Relaxed structures from a DFT study of K on Zr's site in ZrO2 (Pca21)

They can include metastable forms and reference structures, such as a clean host or a free molecule. Learned potentials proposed many of the starting structures, and made any amorphous part.

A periodic cell (KO64Zr31, charge -3), relaxed in r2SCAN:
96
Lattice="10.5722 0 0 5.2861 -10.1442 0 5.2861 0 -10.1948" pbc="T T T"
K 10.674 -8.905 -10.162
Zr 16.021 -3.89 -10.184
Zr 13.359 -1.186 -10.183
O 14.622 -9.955 -8.929
O 11.969 -5.29 -8.929
O 17.26 -5.276 -8.905
O 9.323 -4.871 -8.936
O 14.637 -4.906 -8.921
O 11.921 -0.22 -8.943
O 19.744 -10.101 -8.801
O 6.776 -0.32 -8.788
O 16.57 -7.977 -8.352
O 8.654 -7.275 -8.383
O 13.932 -7.292 -8.4
O 11.285 -2.906 -8.361
O 13.944 -2.306 -8.387
O 8.663 -2.228 -8.355
O 5.976 -2.918 -8.334
O 11.337 -7.942 -7.949
Zr 18.343 -8.996 -7.688
Zr 15.689 -6.27 -7.671
Zr 7.752 -3.895 -7.664
Zr 13.045 -3.928 -7.656
Zr 5.121 -1.167 -7.66
Zr 10.389 -1.195 -7.685
Zr 13.029 -8.99 -7.625
Zr 10.383 -6.259 -7.629
O 14.452 -9.98 -6.378
O 6.496 -5.271 -6.369
O 9.137 -4.879 -6.366
O 14.439 -4.894 -6.382
O 11.811 -0.209 -6.411
O 9.164 -9.93 -6.325
O 11.789 -5.277 -6.347
O 6.499 -0.216 -6.304
O 7.242 -7.961 -5.837
O 15.159 -7.261 -5.843
O 9.881 -7.217 -5.751
O 7.228 -2.886 -5.82
O 12.519 -2.897 -5.803
O 4.576 -2.191 -5.82
O 9.878 -2.194 -5.826
O 12.593 -8.032 -5.648
Zr 16.037 -8.971 -5.141
Zr 10.748 -8.944 -5.095
Zr 8.092 -6.268 -5.089
Zr 13.388 -6.262 -5.09
Zr 5.453 -3.886 -5.116
Zr 10.732 -3.882 -5.093
Zr 8.1 -1.184 -5.092
Zr 13.386 -1.176 -5.104
O 11.983 -0.166 -3.895
O 9.368 -9.964 -3.815
O 14.658 -9.938 -3.849
O 11.997 -5.257 -3.814
O 6.739 -5.218 -3.838
O 9.364 -4.875 -3.821
O 14.639 -4.873 -3.845
O 6.724 -0.199 -3.792
O 6.001 -7.925 -3.342
O 8.669 -7.264 -3.308
O 13.916 -7.244 -3.281
O 5.981 -2.866 -3.284
O 11.261 -2.871 -3.265
O 3.341 -2.168 -3.264
O 8.647 -2.208 -3.314
O 11.262 -7.968 -3.227
Zr 7.748 -8.967 -2.555
Zr 13.061 -8.96 -2.55
Zr 10.41 -6.254 -2.557
Zr 5.119 -6.245 -2.556
Zr 7.769 -3.873 -2.561
Zr 13.036 -3.859 -2.552
Zr 5.131 -1.16 -2.537
Zr 10.417 -1.141 -2.52
O 14.283 -10.135 -1.387
O 1.394 -0.363 -1.402
O 9.183 -9.891 -1.271
O 11.807 -5.256 -1.282
O 6.5 -5.197 -1.295
O 9.148 -4.867 -1.287
O 3.864 -4.694 -1.297
O 6.462 -0.165 -1.265
O 7.372 -7.827 -0.911
O 4.485 -6.992 -0.841
O 12.54 -7.98 -0.697
O 9.949 -7.191 -0.696
O 1.939 -2.918 -0.66
O 7.2 -2.868 -0.744
O 9.877 -2.209 -0.711
O 4.586 -2.127 -0.693
Zr 10.719 -8.947 -0.014
Zr 8.089 -6.253 -0.026
Zr 13.4 -6.226 -0.039
Zr 5.421 -3.876 -0.021
Zr 2.777 -1.14 -0.017

A periodic cell (KO64Zr31, charge -1), relaxed in r2SCAN:
96
Lattice="10.5722 0 0 5.2861 -10.1442 0 5.2861 0 -10.1948" pbc="T T T"
Zr 15.989 -3.866 -10.169
Zr 10.759 -3.897 -10.143
Zr 18.345 -6.425 -9.906
O 14.643 -9.951 -8.947
O 11.999 -5.288 -8.91
O 9.275 -4.865 -8.882
O 14.643 -4.896 -8.883
O 6.746 -0.234 -8.859
O 11.917 -0.198 -8.94
O 19.762 -10.066 -8.845
O 17.2 -5.181 -8.822
O 16.766 -7.776 -8.581
O 14.008 -7.315 -8.406
O 11.292 -2.91 -8.352
O 6.011 -2.848 -8.367
O 13.946 -2.28 -8.395
O 8.664 -2.183 -8.365
O 8.736 -7.328 -8.337
O 11.379 -7.889 -7.998
Zr 13.023 -8.98 -7.651
Zr 18.36 -9.05 -7.674
Zr 10.393 -1.19 -7.679
Zr 5.135 -1.13 -7.699
Zr 15.675 -6.251 -7.619
Zr 10.423 -6.222 -7.603
Zr 13.074 -3.903 -7.629
Zr 7.783 -3.842 -7.627
O 14.476 -9.972 -6.397
O 11.826 -0.21 -6.418
O 9.177 -9.932 -6.335
O 6.511 -5.254 -6.347
O 11.809 -5.272 -6.318
O 9.158 -4.869 -6.334
O 14.438 -4.902 -6.341
O 6.517 -0.204 -6.344
O 7.222 -7.954 -5.888
O 15.177 -7.268 -5.829
O 9.904 -7.222 -5.751
O 7.236 -2.875 -5.81
O 12.52 -2.895 -5.797
O 4.586 -2.192 -5.849
O 9.887 -2.2 -5.835
O 12.609 -8.04 -5.635
Zr 10.753 -8.958 -5.099
Zr 16.049 -8.996 -5.148
Zr 8.125 -6.29 -5.107
Zr 13.393 -6.285 -5.051
Zr 5.463 -3.858 -5.121
Zr 10.737 -3.887 -5.082
Zr 8.114 -1.178 -5.108
Zr 13.405 -1.194 -5.106
O 14.661 -9.948 -3.87
O 11.992 -0.185 -3.89
O 9.376 -9.992 -3.815
O 12.016 -5.277 -3.772
O 6.759 -5.247 -3.84
O 9.376 -4.886 -3.798
O 14.671 -4.864 -3.793
O 6.716 -0.231 -3.823
O 6.021 -7.963 -3.344
O 8.676 -7.294 -3.329
O 6.015 -2.892 -3.294
O 3.345 -2.223 -3.291
O 8.677 -2.217 -3.324
O 11.288 -7.978 -3.236
O 14.008 -7.265 -3.244
O 11.306 -2.906 -3.234
Zr 5.256 -6.23 -2.71
Zr 13.066 -8.991 -2.621
Zr 5.126 -1.217 -2.558
Zr 7.774 -8.993 -2.545
Zr 10.41 -6.274 -2.55
Zr 7.795 -3.868 -2.541
Zr 12.986 -3.863 -2.519
Zr 10.418 -1.134 -2.519
O 14.302 -10.119 -1.411
O 1.364 -0.337 -1.377
O 9.175 -9.967 -1.269
O 6.493 -5.198 -1.311
O 9.142 -4.89 -1.256
O 6.456 -0.224 -1.283
O 11.765 -5.285 -1.213
O 3.932 -5.096 -1.166
O 7.326 -7.797 -0.938
O 12.607 -8.057 -0.759
O 4.345 -6.48 -0.764
O 4.523 -2.307 -0.785
O 9.941 -7.254 -0.729
O 1.969 -2.968 -0.681
O 7.216 -2.881 -0.716
O 9.878 -2.204 -0.732
Zr 10.722 -9.004 -0.055
K 5.255 -8.677 -0.049
Zr 8.114 -6.275 -0.009
Zr 8.088 -1.173 -0.007
Zr 2.744 -1.143 -0.012

A periodic cell (KO64Zr31, charge +1), relaxed in r2SCAN:
96
Lattice="10.5722 0 0 5.2861 -10.1442 0 5.2861 0 -10.1948" pbc="T T T"
Zr 10.797 -3.896 -10.17
Zr 16.029 -3.844 -10.193
Zr 13.489 -6.14 -10.043
Zr 18.264 -6.464 -9.85
O 12.346 -7.901 -9.642
O 14.631 -9.918 -8.972
O 11.9 -0.167 -8.964
O 19.749 -10.045 -8.906
O 11.99 -5.223 -8.85
O 14.632 -4.864 -8.89
O 9.27 -4.842 -8.892
O 6.718 -0.276 -8.89
O 17.186 -5.156 -8.798
O 16.808 -7.73 -8.635
O 11.487 -7.793 -8.434
O 8.806 -7.348 -8.368
O 6 -2.853 -8.371
O 11.296 -2.866 -8.388
O 13.927 -2.244 -8.371
O 8.648 -2.141 -8.366
O 14.098 -7.211 -8.129
Zr 5.139 -1.111 -7.75
Zr 18.371 -9.054 -7.687
Zr 13.087 -9.001 -7.73
Zr 10.398 -1.177 -7.698
Zr 10.373 -6.097 -7.628
Zr 13.068 -3.857 -7.585
Zr 7.771 -3.79 -7.626
Zr 15.732 -6.219 -7.534
O 9.199 -9.932 -6.382
O 14.499 -9.918 -6.414
O 6.538 -0.158 -6.41
O 11.836 -0.2 -6.443
O 6.559 -5.228 -6.305
O 11.779 -5.244 -6.312
O 9.163 -4.856 -6.343
O 14.459 -4.875 -6.346
O 7.216 -7.961 -5.872
O 9.894 -7.263 -5.88
O 4.6 -2.184 -5.858
O 9.888 -2.19 -5.869
O 12.535 -7.977 -5.813
O 7.225 -2.851 -5.811
O 12.501 -2.902 -5.785
O 15.256 -7.199 -5.664
Zr 13.425 -1.216 -5.174
Zr 10.765 -8.966 -5.143
Zr 16.036 -9 -5.128
Zr 8.13 -6.3 -5.113
Zr 13.374 -6.284 -5.095
Zr 10.716 -3.868 -5.051
Zr 5.46 -3.849 -5.107
Zr 8.132 -1.173 -5.135
O 9.362 -10.019 -3.865
O 14.665 -9.983 -3.877
O 6.702 -0.252 -3.866
O 12 -0.228 -3.944
O 6.748 -5.278 -3.829
O 12.004 -5.299 -3.768
O 9.376 -4.964 -3.808
O 14.63 -4.871 -3.831
O 8.685 -2.288 -3.371
O 11.255 -7.99 -3.287
O 8.632 -7.333 -3.295
O 13.985 -7.318 -3.297
O 3.334 -2.229 -3.312
O 6.007 -2.952 -3.246
O 11.279 -2.923 -3.222
O 6.039 -8.03 -3.141
Zr 5.212 -6.24 -2.751
Zr 7.819 -9.141 -2.703
Zr 13.025 -9.018 -2.654
Zr 7.817 -3.923 -2.552
Zr 13 -3.888 -2.55
Zr 5.116 -1.27 -2.567
Zr 10.397 -6.292 -2.534
Zr 10.403 -1.166 -2.51
O 8.92 -0.057 -1.466
O 1.347 -0.224 -1.413
O 9.139 -9.963 -1.308
O 4.036 -4.904 -1.26
O 9.221 -4.86 -1.259
O 6.415 -0.262 -1.299
O 6.598 -5.441 -1.247
O 11.796 -5.337 -1.19
O 4.15 -6.336 -0.876
O 12.523 -8.056 -0.815
O 4.537 -2.286 -0.769
O 9.678 -7.347 -0.734
O 7.237 -2.965 -0.732
O 1.944 -2.93 -0.727
O 9.883 -2.177 -0.704
K 5.015 -8.623 -0.298
Zr 10.719 -9.034 -0.09
Zr 8.056 -1.205 -0.003
Zr 2.715 -1.141 -0.034

A periodic cell (KO64Zr31, charge +3), relaxed in r2SCAN:
96
Lattice="10.5722 0 0 5.2861 -10.1442 0 5.2861 0 -10.1948" pbc="T T T"
Zr 16.086 -9.179 -10.192
Zr 10.694 -3.9 -10.112
Zr 13.287 -6.115 -9.902
Zr 18.227 -6.529 -9.823
O 14.639 -9.972 -8.908
O 9.298 -4.973 -8.852
O 6.752 -0.198 -8.862
O 5.272 -0.103 -8.94
O 12.185 -0.04 -8.909
O 17.201 -5.187 -8.777
O 11.991 -5.023 -8.78
O 14.605 -4.83 -8.848
O 16.789 -7.706 -8.603
O 8.881 -7.567 -8.536
O 11.678 -7.556 -8.524
O 6.044 -2.901 -8.481
O 11.356 -2.679 -8.468
O 8.669 -2.221 -8.467
O 14.154 -7.275 -8.328
O 14.006 -2.076 -8.331
Zr 13.033 -8.843 -7.637
Zr 10.456 -6.246 -7.628
Zr 7.803 -3.838 -7.637
Zr 10.356 -1.167 -7.601
Zr 18.319 -8.895 -7.466
Zr 15.69 -6.179 -7.541
Zr 13.066 -3.721 -7.547
Zr 5.333 -1.423 -7.373
O 9.134 -10.022 -6.468
O 11.71 -0.118 -6.366
O 14.408 -9.887 -6.316
O 6.535 -5.198 -6.273
O 11.75 -5.209 -6.294
O 9.12 -4.851 -6.297
O 14.409 -4.857 -6.329
O 6.516 -0.062 -6.322
O 9.761 -7.331 -5.969
O 6.98 -2.654 -6.032
O 12.447 -7.868 -5.865
O 9.733 -2.232 -5.922
O 17.684 -7.893 -5.816
O 15.162 -7.2 -5.759
O 12.365 -2.803 -5.828
O 4.429 -2.285 -5.719
Zr 10.705 -8.918 -5.099
Zr 8.119 -6.243 -5.071
Zr 13.334 -6.236 -5.067
Zr 10.665 -3.867 -5.058
Zr 8.082 -1.155 -5.086
Zr 13.305 -1.159 -5.129
Zr 15.923 -8.949 -5.024
Zr 5.435 -3.91 -5.035
O 9.334 -10.013 -3.89
O 11.955 -0.177 -3.88
O 14.628 -10.025 -3.776
O 6.739 -5.276 -3.763
O 11.967 -5.269 -3.75
O 9.359 -4.942 -3.768
O 14.6 -4.895 -3.798
O 6.671 -0.227 -3.803
O 8.715 -7.369 -3.404
O 14.013 -7.405 -3.367
O 8.631 -2.305 -3.389
O 11.298 -7.951 -3.342
O 6.017 -2.955 -3.271
O 11.247 -2.876 -3.261
O 3.286 -2.203 -3.289
O 6.05 -7.993 -3.102
Zr 5.178 -6.242 -2.702
Zr 7.86 -9.104 -2.646
Zr 13.027 -9.035 -2.58
Zr 10.396 -6.286 -2.568
Zr 5.106 -1.27 -2.604
Zr 7.819 -3.911 -2.495
Zr 12.969 -3.848 -2.545
Zr 10.413 -1.152 -2.441
O 1.39 -0.27 -1.353
O 9.242 -10.066 -1.319
O 14.264 -10.109 -1.265
O 11.697 -5.373 -1.165
O 9.091 -5.027 -1.204
O 3.905 -4.863 -1.206
O 6.459 -0.389 -1.227
O 6.413 -5.47 -1.116
O 3.939 -6.332 -0.992
O 12.321 -8.016 -0.871
O 8.127 -7.864 -0.83
O 9.578 -7.526 -0.785
O 12.437 -2.938 -0.758
O 4.474 -2.361 -0.85
O 9.755 -2.332 -0.827
O 7.185 -2.999 -0.719
K 5.327 -8.436 -0.344
Zr 2.793 -1.233 -0.105
Zr 10.697 -3.914 -0.009
Zr 8.06 -1.329 -0.012

A periodic cell (KO64Zr31, charge -2, atomic moments summing to 0.9 μB), relaxed in r2SCAN:
96
Lattice="10.5722 0 0 5.2861 -10.1442 0 5.2861 0 -10.1948" pbc="T T T"
Zr 16.001 -3.877 -10.178
Zr 18.554 -6.237 -10.145
O 14.62 -9.958 -8.943
O 11.973 -5.293 -8.931
O 17.24 -5.259 -8.881
O 9.303 -4.855 -8.907
O 14.64 -4.91 -8.907
O 11.916 -0.225 -8.947
O 19.744 -10.086 -8.822
O 6.749 -0.284 -8.831
O 16.583 -7.962 -8.375
O 8.648 -7.274 -8.378
O 13.932 -7.294 -8.389
O 11.281 -2.914 -8.362
O 13.94 -2.299 -8.395
O 8.651 -2.204 -8.352
O 5.985 -2.9 -8.346
O 11.322 -7.944 -7.958
Zr 18.344 -9.011 -7.69
Zr 7.762 -3.876 -7.65
Zr 5.118 -1.151 -7.685
Zr 10.387 -1.198 -7.689
Zr 13.013 -8.991 -7.644
Zr 10.388 -6.256 -7.621
Zr 15.678 -6.278 -7.645
Zr 13.052 -3.922 -7.649
O 14.46 -9.971 -6.392
O 6.495 -5.264 -6.368
O 9.144 -4.878 -6.354
O 14.429 -4.902 -6.364
O 11.816 -0.216 -6.418
O 9.165 -9.931 -6.333
O 11.793 -5.283 -6.342
O 6.505 -0.217 -6.326
O 7.232 -7.966 -5.84
O 15.164 -7.256 -5.81
O 7.23 -2.887 -5.813
O 12.517 -2.9 -5.804
O 4.573 -2.19 -5.838
O 9.879 -2.195 -5.83
O 9.884 -7.22 -5.746
O 12.6 -8.042 -5.632
Zr 10.743 -8.956 -5.104
Zr 16.039 -8.988 -5.15
Zr 8.103 -6.28 -5.103
Zr 13.381 -6.275 -5.07
Zr 5.452 -3.868 -5.128
Zr 10.732 -3.886 -5.094
Zr 8.103 -1.181 -5.105
Zr 13.389 -1.181 -5.109
O 14.648 -9.934 -3.861
O 11.98 -0.17 -3.893
O 9.366 -9.973 -3.814
O 12 -5.265 -3.8
O 6.736 -5.236 -3.846
O 9.359 -4.878 -3.814
O 14.648 -4.868 -3.828
O 6.711 -0.215 -3.808
O 5.991 -7.947 -3.315
O 8.659 -7.27 -3.308
O 5.989 -2.879 -3.292
O 11.277 -2.888 -3.257
O 3.341 -2.191 -3.278
O 8.656 -2.204 -3.32
O 11.269 -7.974 -3.225
O 13.951 -7.239 -3.219
Zr 5.195 -6.224 -2.659
Zr 13.054 -8.98 -2.579
Zr 10.4 -6.264 -2.557
Zr 7.778 -3.867 -2.558
Zr 7.759 -8.982 -2.545
Zr 13.018 -3.858 -2.545
Zr 5.126 -1.184 -2.542
Zr 10.416 -1.141 -2.525
O 14.294 -10.125 -1.401
O 1.381 -0.358 -1.393
O 9.18 -9.922 -1.269
O 11.779 -5.266 -1.262
O 6.511 -5.187 -1.322
O 9.146 -4.874 -1.275
O 6.459 -0.17 -1.275
O 3.856 -4.843 -1.245
O 7.362 -7.828 -0.904
O 12.605 -7.996 -0.69
O 9.957 -7.213 -0.698
O 4.573 -6.762 -0.721
O 1.96 -2.952 -0.673
O 7.206 -2.87 -0.738
O 4.564 -2.199 -0.727
O 9.881 -2.204 -0.721
Zr 10.718 -8.968 -0.016
K 5.339 -8.836 -0.009
Zr 8.098 -6.264 -0.022
Zr 5.44 -3.896 0.001
Zr 8.077 -1.179 0
Zr 2.761 -1.147 -0.02

A periodic cell (KO64Zr31, atomic moments summing to 0.9 μB), relaxed in r2SCAN:
96
Lattice="10.5722 0 0 5.2861 -10.1442 0 5.2861 0 -10.1948" pbc="T T T"
Zr 10.764 -3.914 -10.162
Zr 15.982 -3.873 -10.178
Zr 18.289 -6.459 -9.861
O 14.678 -9.977 -8.949
O 11.95 -5.372 -8.894
O 9.236 -4.878 -8.89
O 14.611 -4.908 -8.889
O 6.752 -0.197 -8.873
O 11.928 -0.203 -8.94
O 19.773 -10.075 -8.848
O 17.162 -5.175 -8.814
O 16.809 -7.753 -8.601
O 8.821 -7.372 -8.367
O 13.985 -7.348 -8.423
O 6.005 -2.838 -8.372
O 13.937 -2.281 -8.386
O 8.656 -2.173 -8.352
O 11.277 -2.95 -8.35
Zr 13.124 -9.069 -7.669
Zr 18.366 -9.064 -7.672
O 11.325 -8.006 -7.681
Zr 10.418 -1.22 -7.675
Zr 5.14 -1.133 -7.697
Zr 15.653 -6.251 -7.619
Zr 10.363 -6.143 -7.551
Zr 13.062 -3.907 -7.644
Zr 7.762 -3.832 -7.637
O 14.491 -9.984 -6.391
O 14.438 -4.89 -6.354
O 11.83 -0.208 -6.417
O 9.181 -9.931 -6.338
O 6.496 -5.261 -6.344
O 11.804 -5.258 -6.301
O 9.15 -4.863 -6.337
O 6.552 -0.236 -6.343
O 7.217 -7.945 -5.903
O 12.565 -7.982 -5.808
O 15.144 -7.282 -5.85
O 7.25 -2.894 -5.804
O 12.526 -2.892 -5.807
O 4.596 -2.177 -5.842
O 9.894 -2.198 -5.83
O 9.878 -7.192 -5.706
Zr 10.731 -8.968 -5.136
Zr 16.062 -8.99 -5.137
Zr 8.106 -6.29 -5.081
Zr 13.402 -6.212 -5.056
Zr 10.742 -3.863 -5.05
Zr 5.474 -3.843 -5.122
Zr 8.117 -1.197 -5.095
Zr 13.403 -1.195 -5.1
O 14.664 -9.948 -3.871
O 11.999 -0.171 -3.885
O 9.383 -9.98 -3.821
O 12.032 -5.25 -3.763
O 6.755 -5.23 -3.83
O 9.379 -4.883 -3.796
O 14.671 -4.871 -3.825
O 6.72 -0.205 -3.84
O 11.321 -7.953 -3.312
O 6.033 -7.945 -3.345
O 8.668 -7.278 -3.293
O 14.005 -7.288 -3.325
O 6.021 -2.887 -3.289
O 3.349 -2.218 -3.293
O 8.673 -2.213 -3.308
O 11.305 -2.888 -3.226
Zr 5.248 -6.223 -2.725
Zr 13.073 -8.996 -2.622
Zr 10.428 -6.279 -2.561
Zr 5.127 -1.214 -2.567
Zr 7.78 -8.99 -2.532
Zr 7.804 -3.869 -2.533
Zr 12.995 -3.847 -2.496
Zr 10.425 -1.119 -2.508
O 14.323 -10.093 -1.398
O 1.37 -0.333 -1.371
O 9.191 -9.974 -1.272
O 6.512 -5.247 -1.298
O 9.163 -4.888 -1.262
O 6.472 -0.244 -1.291
O 11.79 -5.293 -1.206
O 3.972 -4.988 -1.22
O 7.338 -7.84 -0.892
O 12.591 -8.066 -0.781
O 4.212 -6.417 -0.846
O 4.518 -2.317 -0.788
O 9.955 -7.264 -0.742
O 1.945 -2.954 -0.673
O 7.217 -2.909 -0.692
O 9.868 -2.204 -0.732
Zr 10.736 -9.019 -0.073
K 5.241 -8.618 -0.008
Zr 8.125 -6.281 -0.035
Zr 2.751 -1.152 -0.024
Zr 8.106 -1.176 -0.014

A periodic cell (KO64Zr31, charge +2, atomic moments summing to 0.9 μB), relaxed in r2SCAN:
96
Lattice="10.5722 0 0 5.2861 -10.1442 0 5.2861 0 -10.1948" pbc="T T T"
Zr 10.8 -3.896 -10.169
Zr 13.497 -6.102 -10.071
Zr 18.262 -6.457 -9.853
O 12.336 -7.898 -9.614
O 14.643 -9.918 -8.963
O 11.913 -0.162 -8.951
O 19.771 -10.053 -8.906
O 14.629 -4.86 -8.894
O 9.257 -4.837 -8.892
O 6.739 -0.297 -8.876
O 11.983 -5.242 -8.849
O 17.183 -5.148 -8.798
O 16.816 -7.719 -8.633
O 11.492 -7.821 -8.452
O 8.839 -7.366 -8.394
O 11.281 -2.877 -8.38
O 5.996 -2.845 -8.371
O 13.911 -2.247 -8.368
O 8.634 -2.123 -8.367
O 14.082 -7.23 -8.18
Zr 13.116 -9.032 -7.692
Zr 18.379 -9.049 -7.682
Zr 10.416 -1.178 -7.687
Zr 5.105 -1.134 -7.728
Zr 10.357 -6.079 -7.614
Zr 13.056 -3.863 -7.575
Zr 7.765 -3.79 -7.619
Zr 15.727 -6.221 -7.542
O 9.193 -9.938 -6.377
O 14.501 -9.932 -6.403
O 14.446 -4.89 -6.352
O 6.541 -0.172 -6.416
O 11.835 -0.199 -6.424
O 6.549 -5.232 -6.314
O 11.771 -5.243 -6.309
O 9.154 -4.858 -6.344
O 7.219 -7.96 -5.873
O 12.523 -7.971 -5.854
O 9.888 -7.266 -5.887
O 4.586 -2.191 -5.854
O 9.882 -2.197 -5.872
O 7.22 -2.859 -5.805
O 12.499 -2.903 -5.779
O 15.241 -7.218 -5.704
Zr 13.416 -1.217 -5.156
Zr 10.759 -8.968 -5.146
Zr 16.041 -8.995 -5.112
Zr 8.126 -6.301 -5.11
Zr 13.367 -6.282 -5.091
Zr 5.454 -3.854 -5.107
Zr 8.135 -1.188 -5.124
Zr 10.714 -3.865 -5.045
O 9.363 -10.014 -3.863
O 14.667 -9.99 -3.874
O 6.7 -0.25 -3.869
O 12.001 -0.23 -3.908
O 6.742 -5.277 -3.835
O 12 -5.299 -3.768
O 9.373 -4.963 -3.807
O 14.624 -4.878 -3.839
O 8.692 -2.284 -3.361
O 11.262 -7.986 -3.305
O 8.637 -7.327 -3.295
O 13.993 -7.332 -3.322
O 3.338 -2.225 -3.298
O 6.007 -2.952 -3.248
O 11.279 -2.92 -3.219
O 6.044 -8.023 -3.147
Zr 5.21 -6.237 -2.758
Zr 7.839 -9.126 -2.697
Zr 13.027 -9.019 -2.652
Zr 7.813 -3.919 -2.561
Zr 13.001 -3.89 -2.557
Zr 5.127 -1.263 -2.575
Zr 10.406 -6.292 -2.538
Zr 10.404 -1.163 -2.5
O 8.925 -0.053 -1.462
O 1.354 -0.191 -1.367
O 9.157 -9.963 -1.308
O 4.04 -4.875 -1.264
O 9.227 -4.849 -1.264
O 6.423 -0.263 -1.294
O 6.603 -5.454 -1.247
O 11.799 -5.334 -1.188
O 4.129 -6.312 -0.901
O 12.521 -8.048 -0.819
O 4.547 -2.278 -0.758
O 9.665 -7.348 -0.738
O 7.238 -2.973 -0.728
O 1.945 -2.924 -0.734
O 9.883 -2.171 -0.7
K 4.984 -8.593 -0.322
Zr 10.729 -9.029 -0.087
Zr 2.763 -1.167 -0.057
Zr 10.747 -3.837 -0.002
Zr 8.056 -1.204 -0.005

A periodic cell (KO64Zr31, charge +1), relaxed in r2SCAN:
96
Lattice="10.5722 0 0 5.2861 -10.1442 0 5.2861 0 -10.1948" pbc="T T T"
Zr 16.03 -3.829 -10.166
Zr 18.5 -6.223 -10.091
Zr 10.655 -3.809 -10.077
Zr 13.591 -6.119 -9.99
O 14.589 -9.928 -8.963
O 11.886 -0.224 -8.962
O 19.686 -10.135 -8.858
O 12.024 -5.241 -8.851
O 9.307 -4.883 -8.909
O 6.696 -0.238 -8.883
O 17.278 -5.245 -8.832
O 14.741 -4.902 -8.837
O 8.732 -7.327 -8.49
O 13.945 -2.341 -8.455
O 16.622 -7.923 -8.43
O 6.012 -2.869 -8.351
O 11.272 -2.865 -8.375
O 8.664 -2.197 -8.403
O 13.992 -7.271 -8.3
O 11.347 -7.902 -8.037
Zr 12.981 -8.987 -7.66
Zr 18.335 -9.014 -7.712
Zr 5.104 -1.14 -7.717
Zr 10.364 -1.145 -7.685
Zr 10.397 -6.248 -7.592
Zr 13.052 -3.879 -7.574
Zr 7.774 -3.833 -7.61
Zr 15.754 -6.298 -7.532
O 9.168 -9.92 -6.364
O 14.464 -9.928 -6.406
O 14.411 -4.909 -6.354
O 6.505 -0.206 -6.366
O 11.819 -0.202 -6.43
O 11.762 -5.264 -6.292
O 6.501 -5.221 -6.318
O 9.126 -4.877 -6.338
O 7.194 -7.929 -5.885
O 4.537 -2.192 -5.884
O 9.851 -2.187 -5.858
O 9.853 -7.233 -5.761
O 7.209 -2.861 -5.798
O 12.477 -2.887 -5.8
O 12.568 -8.037 -5.655
O 15.183 -7.194 -5.675
Zr 10.729 -8.961 -5.117
Zr 16.018 -8.992 -5.145
Zr 8.087 -6.28 -5.085
Zr 13.301 -6.256 -5.094
Zr 10.7 -3.861 -5.057
Zr 5.431 -3.828 -5.13
Zr 13.378 -1.183 -5.143
Zr 8.095 -1.143 -5.139
O 14.62 -9.949 -3.865
O 14.564 -4.807 -3.856
O 11.96 -0.195 -3.92
O 9.317 -9.976 -3.842
O 6.681 -5.26 -3.79
O 11.97 -5.289 -3.754
O 9.335 -4.9 -3.794
O 6.667 -0.245 -3.832
O 8.668 -2.231 -3.365
O 5.976 -7.999 -3.278
O 8.616 -7.284 -3.28
O 5.984 -2.898 -3.278
O 3.318 -2.198 -3.286
O 11.231 -7.993 -3.217
O 13.932 -7.269 -3.226
O 11.283 -2.906 -3.222
Zr 5.055 -6.236 -2.842
Zr 7.751 -9.051 -2.661
Zr 13.005 -9.022 -2.598
Zr 7.816 -3.828 -2.621
Zr 5.084 -1.204 -2.573
Zr 10.375 -6.278 -2.534
Zr 13.019 -3.892 -2.515
Zr 10.41 -1.136 -2.522
O 1.335 -0.265 -1.396
O 8.946 -0.035 -1.416
O 9.118 -9.879 -1.28
O 3.928 -5.242 -1.264
O 6.418 -0.21 -1.283
O 11.75 -5.271 -1.213
O 9.145 -4.849 -1.235
O 6.533 -5.362 -1.141
O 7.196 -7.644 -0.869
O 6.043 -6.782 -0.884
O 7.158 -3.032 -0.776
O 4.52 -2.227 -0.771
O 12.646 -7.989 -0.725
O 9.852 -7.254 -0.681
O 1.981 -2.954 -0.67
O 9.86 -2.206 -0.742
Zr 10.722 -8.99 -0.025
K 5.128 -8.789 -0.03
Zr 8.036 -1.24 -0.011
Zr 2.719 -1.108 -0.024
